Relaxed structures: K2ZrMoS6

In K2ZrMoS6 at 6 GPa, every Zr atom was replaced by Ti or Hf. Each began in the structure of K2ZrMoS6, and the atoms and the lattice relaxed at 6 GPa within its symmetry.

K2ZrMoS6 (P4/mmm), at 6 GPa, relaxed in r2SCAN (VASP):
{"group": "P4/mmm", "cell": {"a": 4.794, "c": 9.531}, "sites": [["K", "2h", 0.5, 0.5, 0.2488], ["Mo", "1b", 0, 0, 0.5], ["S", "2e", 0, 0.5, 0.5], ["S", "2f", 0, 0.5, 0], ["S", "2g", 0, 0, 0.2602], ["Zr", "1a", 0, 0, 0]]}

K2ZrMoS6 (P4/mmm), at 6 GPa, relaxed in LDA (VASP):
{"group": "P4/mmm", "cell": {"a": 4.721, "c": 9.387}, "sites": [["K", "2h", 0.5, 0.5, 0.2482], ["Mo", "1b", 0, 0, 0.5], ["S", "2e", 0, 0.5, 0.5], ["S", "2f", 0, 0.5, 0], ["S", "2g", 0, 0, 0.2588], ["Zr", "1a", 0, 0, 0]]}

K2ZrMoS6 (P4/mmm), at 6 GPa, relaxed in LAK (VASP):
{"group": "P4/mmm", "cell": {"a": 4.834, "c": 9.608}, "sites": [["K", "2h", 0.5, 0.5, 0.2489], ["Mo", "1b", 0, 0, 0.5], ["S", "2e", 0, 0.5, 0.5], ["S", "2f", 0, 0.5, 0], ["S", "2g", 0, 0, 0.2609], ["Zr", "1a", 0, 0, 0]]}

K2TiMoS6 (P4/mmm), at 6 GPa, relaxed in r2SCAN (VASP):
{"group": "P4/mmm", "cell": {"a": 4.667, "c": 9.315}, "sites": [["K", "2h", 0.5, 0.5, 0.2461], ["Mo", "1b", 0, 0, 0.5], ["S", "2e", 0, 0.5, 0.5], ["S", "2f", 0, 0.5, 0], ["S", "2g", 0, 0, 0.2521], ["Ti", "1a", 0, 0, 0]]}

K2TiMoS6 (P4/mmm), at 6 GPa, relaxed in PBE (GPAW):
{"group": "P4/mmm", "cell": {"a": 4.68, "c": 9.342}, "sites": [["K", "2h", 0.5, 0.5, 0.2454], ["Mo", "1b", 0, 0, 0.5], ["S", "2e", 0, 0.5, 0.5], ["S", "2f", 0, 0.5, 0], ["S", "2g", 0, 0, 0.2517], ["Ti", "1a", 0, 0, 0]]}

K2TiMoS6 (P4/mmm), at 6 GPa, relaxed in LDA (VASP):
{"group": "P4/mmm", "cell": {"a": 4.592, "c": 9.162}, "sites": [["K", "2h", 0.5, 0.5, 0.2452], ["Mo", "1b", 0, 0, 0.5], ["S", "2e", 0, 0.5, 0.5], ["S", "2f", 0, 0.5, 0], ["S", "2g", 0, 0, 0.2506], ["Ti", "1a", 0, 0, 0]]}

K2HfMoS6 (P4/mmm), at 6 GPa, relaxed in r2SCAN (VASP):
{"group": "P4/mmm", "cell": {"a": 4.77, "c": 9.489}, "sites": [["Hf", "1a", 0, 0, 0], ["K", "2h", 0.5, 0.5, 0.2482], ["Mo", "1b", 0, 0, 0.5], ["S", "2e", 0, 0.5, 0.5], ["S", "2f", 0, 0.5, 0], ["S", "2g", 0, 0, 0.2584]]}

K2HfMoS6 (P4/mmm), at 6 GPa, relaxed in PBE (GPAW):
{"group": "P4/mmm", "cell": {"a": 4.793, "c": 9.529}, "sites": [["Hf", "1a", 0, 0, 0], ["K", "2h", 0.5, 0.5, 0.2478], ["Mo", "1b", 0, 0, 0.5], ["S", "2e", 0, 0.5, 0.5], ["S", "2f", 0, 0.5, 0], ["S", "2g", 0, 0, 0.2586]]}

K2HfMoS6 (P4/mmm), at 6 GPa, relaxed in LDA (VASP):
{"group": "P4/mmm", "cell": {"a": 4.701, "c": 9.35}, "sites": [["Hf", "1a", 0, 0, 0], ["K", "2h", 0.5, 0.5, 0.2477], ["Mo", "1b", 0, 0, 0.5], ["S", "2e", 0, 0.5, 0.5], ["S", "2f", 0, 0.5, 0], ["S", "2g", 0, 0, 0.2574]]}

K2HfMoS6 (P4/mmm), at 6 GPa, relaxed in LAK (VASP):
{"group": "P4/mmm", "cell": {"a": 4.808, "c": 9.563}, "sites": [["Hf", "1a", 0, 0, 0], ["K", "2h", 0.5, 0.5, 0.2482], ["Mo", "1b", 0, 0, 0.5], ["S", "2e", 0, 0.5, 0.5], ["S", "2f", 0, 0.5, 0], ["S", "2g", 0, 0, 0.259]]}
